Relaxed structures: SrCaTa2O6

In SrCaTa2O6, every Sr atom was replaced by Ba or Pb. Each began in the structure of SrCaTa2O6, and the atoms and the lattice relaxed within its symmetry.

BaCaTa2O6 (I-42m), held on the lattice of SrCaTa2O6, relaxed in PBE (GPAW):
{"group": "I-42m", "cell": {"a": 5.667, "c": 8.131}, "sites": [["Ba", "2a", 0, 0, 0], ["Ca", "2b", 0, 0, 0.5], ["O", "4c", 0, 0.5, 0], ["O", "8i", 0.2161, 0.2161, 0.2604], ["Ta", "4d", 0, 0.5, 0.25]]}
